Cubic K2LuCuI6 from first principles

K2LuCuI6 was built from K2YCuI6 (Fm-3m) by replacing Y by Lu.

We optimised the atoms and lattice with plane-wave PBEsol in VASP, keeping the symmetry. We then ran the hybrid HSE06 (VASP) and rSCAN (VASP) on the result. For comparison we relaxed it with the machine-learned potential PET-OMat-S.

Computing times, on virtual CPUs of a shared server
Method | k-points | One run
PBEsol (VASP) | 4×4×4 | 4 min on 1 CPU
rSCAN (VASP) | 4×4×4 | 6.8 min on 4 CPUs
HSE06 (VASP) | 2×2×2 | 3.6 min on 4 CPUs
PET-OMat-S | n/a | under 1 s on 1 CPU
One run is the wall time to compute the 10-atom cell from scratch, at fixed geometry with those k-points, plus any analysis of its bands, orbitals and charges, which differs between methods.

A machine-learned potential finds that this structure, once disturbed, distorts and gains at least 83 meV per atom. Spin-orbit coupling is left out of the properties listed below, though the crystal holds I. The formation energy's elemental references include the I2 molecule.

{"space_group": "Fm-3m (No. 225)", "abc_angstrom": [11.446, 11.446, 11.446], "angles": [90, 90, 90], "sites": [["K", "8c", 0.25, 0.25, 0.25], ["Cu", "4a", 0, 0, 0], ["Lu", "4b", 0, 0, 0.5], ["I", "24e", 0, 0, 0.2442]]}

Lu has 6 I at 2.93 Å; Cu has 6 I at 2.80 Å.

Property | Method and value
Band gap (eV) | PBEsol gives 1.34, HSE06 gives 2.83, rSCAN gives 1.85
Formation energy (eV/atom) | PBEsol gives −1.244, PET-OMat-S gives −1.185
Volume per atom (Å³) | PBEsol gives 37.49, PET-OMat-S gives 40.12
Harmonic-mean electron mass (m_e) | PBEsol gives 0.228
Harmonic-mean hole mass (m_e) | PBEsol gives 0.58
Highest TO phonon at Γ (cm⁻¹) | PBEsol gives 146, PET-OMat-S gives 135

In PBEsol the gap is indirect; the valence edge is mainly Cu d and I p.

At 0 K, PBEsol finds it unstable, with imaginary vibration at the zone centre (down to 34i cm⁻¹).